Trigonal YLuO3 from first principles

YLuO3 was derived from LaLuO3 (R-3c; itself made from LaAlO3 by substitution) by replacing La by Y.

Method
The geometry is from PBEsol (VASP, 520 eV cutoff) under symmetry constraints. Single-point runs followed with the hybrid HSE06@PBE (GPAW). Values from the machine-learned potential MACE-MPA-0 and r2SCAN (our DFT code) follow a separate relaxation.

Computing times, on virtual CPUs of a shared Intel Xeon (Granite Rapids) server
Method | k-points | One run
PBEsol (VASP) | 5×5×5 | not given
r2SCAN (our DFT code) | 5×5×5 | 24 s on 1 CPU
HSE06@PBE (GPAW) | 3×3×3 | not given
HSE06+D3(BJ)-ATM (our DFT code) | 3×3×3 | 1.9 min on 1 CPU
MACE-MPA-0 | n/a | under 1 s on 1 CPU
One run is the wall time to compute the 10-atom cell from scratch, at fixed geometry with those k-points, plus any analysis of its bands, orbitals and charges, which differs between methods.

A machine-learned potential finds that this structure, once disturbed, distorts and gains at least 95 meV per atom. PBEsol (VASP): With the Lu_3 pseudopotential, Lu's bonds to O and F come out up to about 1% shorter than in all-electron runs with the same functional, and volumes up to 4% smaller.

Structure
{"space_group": "R-3c (No. 167, hexagonal axes)", "abc_angstrom": [5.77, 5.77, 14.047], "angles": [90, 90, 120], "sites": [["O", "18e", 0, 0.3732, 0.25], ["Y", "6a", 0, 0, 0.25], ["Lu", "6b", 0, 0, 0]]}

Y has 3 O at 2.15 Å; Lu has 6 O at 2.16 Å.

Stability
At 0 K, PBEsol in our DFT code finds it unstable, with imaginary vibration at the zone centre (down to 198i cm⁻¹).

Properties
Property | PBEsol | HSE06@PBE | MACE-MPA-0 | r2SCAN
Band gap (eV) | 3.62 | 5.46 | n/a | 3.68
Formation energy (eV/atom) | −3.590 | n/a | −3.616 | −3.689
Volume per atom (Å³) | 13.50 | n/a | 14.10 | 13.93
Harmonic-mean electron mass (m_e) | 0.459 | n/a | n/a | 0.487
Harmonic-mean hole mass (m_e) | 0.76 | n/a | n/a | 0.93
Highest TO phonon at Γ (cm⁻¹) | n/a | n/a | 634 | 662

In PBEsol the gap is direct; the valence edge is mainly O p. In our DFT code, PBEsol gives a band gap of 3.02 eV and a harmonic-mean hole mass of 0.85 m_e.